Relaxed structures: CaAu2GaAl

Films of CaAu2GaAl with (100) faces were cut to different thicknesses. Each has the bulk's composition, and bare surfaces. The in-plane lattice was held at the bulk's, and all atoms relaxed.

CaAu2GaAl (I-4m2), relaxed in PBEsol:
{"group": "I-4m2", "cell": {"a": 4.136, "c": 11.655}, "sites": [["Al", "2c", 0, 0.5, 0.25], ["Au", "4e", 0, 0, 0.3831], ["Ca", "2a", 0, 0, 0], ["Ga", "2d", 0, 0.5, 0.75]]}

The (100) surface of CaAu2GaAl (I-4m2), 4.1 Å film, relaxed in r2SCAN:
10
Lattice="11.6419 0 0 0 4.1713 0 0 0 15.0726" pbc="T T F"
Ga 2.869 0 6.359
Al 8.809 0 6.551
Au 1.351 2.086 6.62
Au 10.226 2.086 6.596
Ca 5.849 2.086 6.733
Ca 0.028 0 8.34
Au 4.405 0 8.477
Au 7.172 0 8.452
Al 2.988 2.086 8.521
Ga 8.69 2.086 8.713

The (100) surface of CaAu2GaAl (I-4m2), 4.1 Å film, relaxed in PBEsol:
10
Lattice="11.6604 0 0 0 4.135 0 0 0 15.0726" pbc="T T F"
Ga 2.867 0 6.37
Al 8.82 0 6.591
Au 1.332 2.067 6.596
Au 10.259 2.067 6.615
Ca 5.872 2.067 6.754
Ca 0.042 0 8.319
Au 4.429 0 8.458
Au 7.162 0 8.477
Al 2.99 2.067 8.482
Ga 8.697 2.067 8.703

The (100) surface of CaAu2GaAl (I-4m2), 6.2 Å film, relaxed in r2SCAN:
15
Lattice="11.6419 0 0 0 4.1713 0 0 0 17.1453" pbc="T T F"
Ga 2.903 0 6.363
Al 8.817 0 6.611
Au 1.416 2.086 6.585
Au 10.278 2.086 6.631
Ca 5.757 2.086 6.721
Ca 0.088 0 8.573
Au 4.374 0 8.573
Au 7.123 0 8.573
Al 2.952 2.086 8.573
Ga 8.613 2.086 8.573
Ca 5.757 2.086 10.424
Al 8.817 0 10.534
Au 10.278 2.086 10.514
Au 1.416 2.086 10.56
Ga 2.903 0 10.782

The (100) surface of CaAu2GaAl (I-4m2), 6.2 Å film, relaxed in PBEsol:
15
Lattice="11.6604 0 0 0 4.135 0 0 0 17.1453" pbc="T T F"
Ga 2.898 0 6.374
Al 8.839 0 6.598
Au 1.399 2.067 6.59
Au 10.313 2.067 6.638
Ca 5.766 2.067 6.738
Ca 0.082 0 8.573
Au 4.393 0 8.573
Au 7.131 0 8.573
Al 2.942 2.067 8.573
Ga 8.646 2.067 8.573
Ca 5.766 2.067 10.407
Al 8.839 0 10.547
Au 10.313 2.067 10.507
Au 1.399 2.067 10.555
Ga 2.898 0 10.772

The (100) surface of CaAu2GaAl (I-4m2), 8.3 Å film, relaxed in r2SCAN:
20
Lattice="11.6419 0 0 0 4.1713 0 0 0 19.2179" pbc="T T F"
Ga 2.88 0 6.334
Al 8.803 0 6.484
Au 10.235 2.086 6.53
Au 1.382 2.086 6.588
Ca 5.838 2.086 6.705
Au 4.422 0 8.466
Au 7.195 0 8.5
Ca 11.64 0 8.591
Al 2.878 2.086 8.62
Ga 8.758 2.086 8.652
Ga 2.937 0 10.566
Al 8.699 0 10.598
Ca 5.819 2.086 10.627
Au 1.374 2.086 10.718
Au 10.243 2.086 10.752
Ca 0.017 0 12.513
Au 7.203 0 12.629
Au 4.414 0 12.688
Al 2.982 2.086 12.734
Ga 8.701 2.086 12.883

The (100) surface of CaAu2GaAl (I-4m2), 8.3 Å film, relaxed in PBEsol:
20
Lattice="11.6604 0 0 0 4.135 0 0 0 19.2179" pbc="T T F"
Ga 2.871 0 6.348
Al 8.809 0 6.493
Au 1.362 2.067 6.605
Au 10.266 2.067 6.557
Ca 5.864 2.067 6.724
Au 4.447 0 8.464
Au 7.196 0 8.52
Ca 11.652 0 8.595
Al 2.887 2.067 8.607
Ga 8.778 2.067 8.657
Ga 2.948 0 10.561
Al 8.717 0 10.611
Ca 5.822 2.067 10.623
Au 1.366 2.067 10.698
Au 10.277 2.067 10.754
Ca 0.034 0 12.494
Au 7.193 0 12.613
Au 4.435 0 12.661
Al 2.979 2.067 12.724
Ga 8.701 2.067 12.87
